Relaxed structures: Nb2W2CN

In Nb2W2CN, every W atom was replaced by Si or Zr. Each began in the structure of Nb2W2CN, and the atoms and the lattice relaxed within its symmetry.

Nb2W2CN (P4mm), relaxed in RPBE (VASP):
{"group": "P4mm", "cell": {"a": 3.16, "c": 7.825}, "sites": [["C", "1a", 0, 0, 0.1305], ["N", "1b", 0.5, 0.5, 0.8675], ["Nb", "1a", 0, 0, 0.8429], ["Nb", "1b", 0.5, 0.5, 0.1573], ["W", "1a", 0, 0, 0.4074], ["W", "1b", 0.5, 0.5, 0.5943]]}

Nb2W2CN (P4mm), relaxed in r2SCAN (our DFT code):
{"group": "P4mm", "cell": {"a": 3.137, "c": 7.761}, "sites": [["C", "1a", 0, 0, 0.1299], ["N", "1b", 0.5, 0.5, 0.8676], ["Nb", "1a", 0, 0, 0.8407], ["Nb", "1b", 0.5, 0.5, 0.1596], ["W", "1a", 0, 0, 0.4081], ["W", "1b", 0.5, 0.5, 0.594]]}

Nb2Si2CN (P4mm), unstable to distortion according to a learned potential, relaxed in RPBE (VASP):
{"group": "P4mm", "cell": {"a": 3.174, "c": 7.046}, "sites": [["C", "1a", 0, 0, 0.1324], ["N", "1b", 0.5, 0.5, 0.864], ["Nb", "1a", 0, 0, 0.8119], ["Nb", "1b", 0.5, 0.5, 0.1913], ["Si", "1a", 0, 0, 0.416], ["Si", "1b", 0.5, 0.5, 0.5843]]}

Nb2Si2CN (P4mm), unstable to distortion according to a learned potential, relaxed in r2SCAN (our DFT code):
{"group": "P4mm", "cell": {"a": 3.156, "c": 6.957}, "sites": [["C", "1a", 0, 0, 0.1338], ["N", "1b", 0.5, 0.5, 0.8612], ["Nb", "1a", 0, 0, 0.8099], ["Nb", "1b", 0.5, 0.5, 0.1929], ["Si", "1a", 0, 0, 0.4178], ["Si", "1b", 0.5, 0.5, 0.5844]]}

Nb2Zr2CN (P4mm), relaxed in RPBE (VASP):
{"group": "P4mm", "cell": {"a": 3.167, "c": 9.226}, "sites": [["C", "1a", 0, 0, 0.1278], ["N", "1b", 0.5, 0.5, 0.872], ["Nb", "1a", 0, 0, 0.8888], ["Nb", "1b", 0.5, 0.5, 0.1086], ["Zr", "1a", 0, 0, 0.3788], ["Zr", "1b", 0.5, 0.5, 0.624]]}

Nb2Zr2CN (P4mm), held on the lattice of Nb2W2CN, relaxed in PBEsol (our DFT code):
{"group": "P4mm", "cell": {"a": 3.121, "c": 7.715}, "sites": [["C", "1a", 0, 0, 0.1291], ["N", "1b", 0.5, 0.5, 0.8705], ["Nb", "1a", 0, 0, 0.8642], ["Nb", "1b", 0.5, 0.5, 0.1319], ["Zr", "1a", 0, 0, 0.3995], ["Zr", "1b", 0.5, 0.5, 0.6048]]}

Nb2Zr2CN (P4mm), held on the lattice of Nb2W2CN, relaxed in RPBE (VASP):
{"group": "P4mm", "cell": {"a": 3.16, "c": 7.825}, "sites": [["C", "1a", 0, 0, 0.1286], ["N", "1b", 0.5, 0.5, 0.8709], ["Nb", "1a", 0, 0, 0.866], ["Nb", "1b", 0.5, 0.5, 0.1304], ["Zr", "1a", 0, 0, 0.3972], ["Zr", "1b", 0.5, 0.5, 0.6068]]}

Nb2Zr2CN (P4mm), held on the lattice of Nb2W2CN, relaxed in r2SCAN (our DFT code):
{"group": "P4mm", "cell": {"a": 3.137, "c": 7.761}, "sites": [["C", "1a", 0, 0, 0.129], ["N", "1b", 0.5, 0.5, 0.8705], ["Nb", "1a", 0, 0, 0.8647], ["Nb", "1b", 0.5, 0.5, 0.1311], ["Zr", "1a", 0, 0, 0.3992], ["Zr", "1b", 0.5, 0.5, 0.6055]]}
